Relaxed structures: Ni5CuGa4

In Ni5CuGa4, every Ga atom was replaced by Al, Si or In. Each began in the structure of Ni5CuGa4, and the atoms and the lattice relaxed within its symmetry.

Ni5CuGa4 (P4/mmm), relaxed in N12 (VASP):
{"group": "P4/mmm", "cell": {"a": 2.867, "c": 14.24}, "sites": [["Cu", "1d", 0.5, 0.5, 0.5], ["Ga", "2h", 0.5, 0.5, 0.1019], ["Ga", "2h", 0.5, 0.5, 0.3062], ["Ni", "1a", 0, 0, 0], ["Ni", "2g", 0, 0, 0.2032], ["Ni", "2g", 0, 0, 0.4005]]}

Ni5CuAl4 (P4/mmm), relaxed in N12 (VASP):
{"group": "P4/mmm", "cell": {"a": 2.849, "c": 14.078}, "sites": [["Al", "2h", 0.5, 0.5, 0.1014], ["Al", "2h", 0.5, 0.5, 0.3046], ["Cu", "1d", 0.5, 0.5, 0.5], ["Ni", "1a", 0, 0, 0], ["Ni", "2g", 0, 0, 0.2032], ["Ni", "2g", 0, 0, 0.4018]]}

Ni5CuSi4 (P4/mmm), unstable to distortion according to a learned potential, relaxed in PBEsol (VASP):
{"group": "P4/mmm", "cell": {"a": 2.803, "c": 13.895}, "sites": [["Cu", "1d", 0.5, 0.5, 0.5], ["Ni", "1a", 0, 0, 0], ["Ni", "2g", 0, 0, 0.1985], ["Ni", "2g", 0, 0, 0.3893], ["Si", "2h", 0.5, 0.5, 0.1018], ["Si", "2h", 0.5, 0.5, 0.3052]]}

Ni5CuSi4 (P4/mmm), unstable to distortion according to a learned potential, relaxed in N12 (VASP):
{"group": "P4/mmm", "cell": {"a": 2.829, "c": 13.965}, "sites": [["Cu", "1d", 0.5, 0.5, 0.5], ["Ni", "1a", 0, 0, 0], ["Ni", "2g", 0, 0, 0.1975], ["Ni", "2g", 0, 0, 0.3885], ["Si", "2h", 0.5, 0.5, 0.102], ["Si", "2h", 0.5, 0.5, 0.307]]}

Ni5CuIn4 (P4/mmm), relaxed in PBEsol (VASP):
{"group": "P4/mmm", "cell": {"a": 3.069, "c": 14.945}, "sites": [["Cu", "1d", 0.5, 0.5, 0.5], ["In", "2h", 0.5, 0.5, 0.1056], ["In", "2h", 0.5, 0.5, 0.3164], ["Ni", "1a", 0, 0, 0], ["Ni", "2g", 0, 0, 0.2118], ["Ni", "2g", 0, 0, 0.4171]]}

Ni5CuIn4 (P4/mmm), relaxed in N12 (VASP):
{"group": "P4/mmm", "cell": {"a": 3.085, "c": 14.921}, "sites": [["Cu", "1d", 0.5, 0.5, 0.5], ["In", "2h", 0.5, 0.5, 0.1055], ["In", "2h", 0.5, 0.5, 0.3165], ["Ni", "1a", 0, 0, 0], ["Ni", "2g", 0, 0, 0.2118], ["Ni", "2g", 0, 0, 0.4165]]}

Ni5CuAl4 (P4/mmm), held on the lattice of Ni5CuGa4, relaxed in r2SCAN (VASP):
{"group": "P4/mmm", "cell": {"a": 2.881, "c": 14.114}, "sites": [["Al", "2h", 0.5, 0.5, 0.1018], ["Al", "2h", 0.5, 0.5, 0.306], ["Cu", "1d", 0.5, 0.5, 0.5], ["Ni", "1a", 0, 0, 0], ["Ni", "2g", 0, 0, 0.2042], ["Ni", "2g", 0, 0, 0.4016]]}

Ni5CuAl4 (P4/mmm), held on the lattice of Ni5CuGa4, relaxed in PBEsol (VASP):
{"group": "P4/mmm", "cell": {"a": 2.879, "c": 14.05}, "sites": [["Al", "2h", 0.5, 0.5, 0.1021], ["Al", "2h", 0.5, 0.5, 0.3068], ["Cu", "1d", 0.5, 0.5, 0.5], ["Ni", "1a", 0, 0, 0], ["Ni", "2g", 0, 0, 0.2046], ["Ni", "2g", 0, 0, 0.4023]]}

Ni5CuAl4 (P4/mmm), held on the lattice of Ni5CuGa4, relaxed in N12 (VASP):
{"group": "P4/mmm", "cell": {"a": 2.867, "c": 14.237}, "sites": [["Al", "2h", 0.5, 0.5, 0.1013], ["Al", "2h", 0.5, 0.5, 0.3043], ["Cu", "1d", 0.5, 0.5, 0.5], ["Ni", "1a", 0, 0, 0], ["Ni", "2g", 0, 0, 0.203], ["Ni", "2g", 0, 0, 0.4015]]}
